Relaxed structures: SnC

The amount of N in SnC was varied, by putting it in place of one C atom (site 2 of 2) in cells of 32 and 8 atoms. In each cell the atoms and the lattice relaxed.

N substituting for C (site 2 of 2) in SnC (P63mc), 6.25% N, relaxed in PBEsol (VASP):
{"group": "P3m1", "cell": {"a": 7.118, "c": 11.639}, "sites": [["C", "1a", 0, 0, 0.0001], ["C", "1b", "1/3", "2/3", 0.75], ["C", "1c", "2/3", "1/3", 0.2499], ["C", "3d", 0.0001, 0.5, 0.0002], ["C", "3d", 0.1666, 0.3333, 0.2503], ["C", "3d", 0.3335, 0.1667, 0.7496], ["C", "3d", 0.5002, 0.0005, 0.5007], ["N", "1a", 0, 0, 0.5011], ["Sn", "1a", 0, 0, 0.1876], ["Sn", "1a", 0, 0, 0.689], ["Sn", "1b", "1/3", "2/3", 0.9379], ["Sn", "1c", "2/3", "1/3", 0.4374], ["Sn", "3d", 0.0003, 0.5002, 0.6879], ["Sn", "3d", 0.1683, 0.3365, 0.4375], ["Sn", "3d", 0.3336, 0.1668, 0.9378], ["Sn", "3d", 0.5, 0.0001, 0.1877]]}

N substituting for C (site 2 of 2) in SnC (P63mc), 25% N, relaxed in PBEsol (VASP):
8
Lattice="3.1005 1.7901 0 -3.1005 1.7901 0 0 0 11.5856" pbc="T T T"
Sn 0 0 2.183
C -1.034 1.79 2.904
Sn -1.034 1.79 5.09
N 0 0 5.795
Sn 0 0 7.966
C 1.034 1.79 8.668
Sn 1.034 1.79 10.867
C 0 0 11.581
